BaRuZnGe2 (I-4m2)

This crystal was built from BaRuIrGe2 (I-4m2) by replacing Ir by Zn.

How was it computed?
r2SCAN: meta-GGA DFT (our DFT code), gave the structure
HSE06: hybrid DFT (our DFT code), relaxed for itself

Computing times, on virtual CPUs of a shared AMD EPYC server
Method | k-points | One run
r2SCAN (our DFT code) | 9×9×9 | 89 s on 1 CPU
r2SCAN-L (VASP) | 9×9×9 | not given
revTPSS (VASP) | 9×9×9 | not given
HSE06 (our DFT code) | 7×7×7 | 82 s on 4 CPUs
PBEsol+DMFT (w2dynamics) | 10×10×10 | not given
One run is the wall time to compute the 5-atom cell from scratch, at fixed geometry with those k-points, plus any analysis of its bands, orbitals and charges, which differs between methods. DMFT's k-points and times are for primitive cells, which can have fewer atoms, and one run covers its bands and all the iterations of its loop.

The plasma energy is the unscreened one, from the bands' slopes on the Fermi surface, which was sampled on a fine grid of its own, and not on the k-mesh. It is not the plasmon's energy, which is shifted by transitions between bands. Among metals that have been measured, Drude fits to optical data mostly come within 10% of such values for simple and noble metals. They are up to about 40% lower for transition metals and their compounds, and lower still for strongly correlated ones. The mean over directions is a root mean square, and can be far from the value in any one direction: here the values in the basal plane and along c differ by a factor of up to 2.6. The resistivity is only the part that phonons cause in a perfect, ordered crystal, by the Boltzmann equation with harmonic phonons and no thermal expansion. In tests, half of 74 compounds measured 1.1 to 2 times r2SCAN's value, or 1.2 to 2.1 times PBEsol's, in part from their defects. A quarter measured more, carbides often several times as much, and a few about a third less than was computed. The mean over directions is the inverse of the mean conductivity, and is near a polycrystal's value. HSE06 tends to make a metal's bands too wide and its moments too large, so a GGA is often nearer to measurement.

Where are the atoms?
data_BaRuZnGe2
_symmetry_space_group_name_H-M 'I-4m2'
_symmetry_Int_Tables_number 119
_cell_length_a 4.117
_cell_length_b 4.117
_cell_length_c 12.97
_cell_angle_alpha 90
_cell_angle_beta 90
_cell_angle_gamma 90
loop_
_atom_site_label
_atom_site_fract_x
_atom_site_fract_y
_atom_site_fract_z
Ge1 0 0 0.3559
Ru1 0 0.5 0.25
Ba1 0 0 0
Zn1 0.5 0 0.25

What does the calculation predict?
Method | Formation energy (eV/atom) | Volume per atom (Å³) | Resistivity from phonons at 300 K (mean over directions), in μΩ cm | Drude plasma energy (mean over directions), in eV
r2SCAN | −0.365 | 21.98 | 40.1 | 3.90
HSE06 | −0.318 | 21.65 | n/a | n/a

It has no band gap in r2SCAN. It has none in HSE06 either. The machine-learned potential SevenNet-0 has no result, as it relaxes the crystal to another structure. Dynamical mean-field theory (PBEsol+DMFT in w2dynamics; U = 4.7 eV and J = 0.62 eV on Ru d) describes the paramagnet at 600 K. Such results depend on U and J. The paramagnet is a Fermi liquid. It has a mass enhancement of 1.1 and no large unscreened d moment.

What is known of its stability?
At 0 K, r2SCAN finds no imaginary vibration in a supercell of 135 atoms.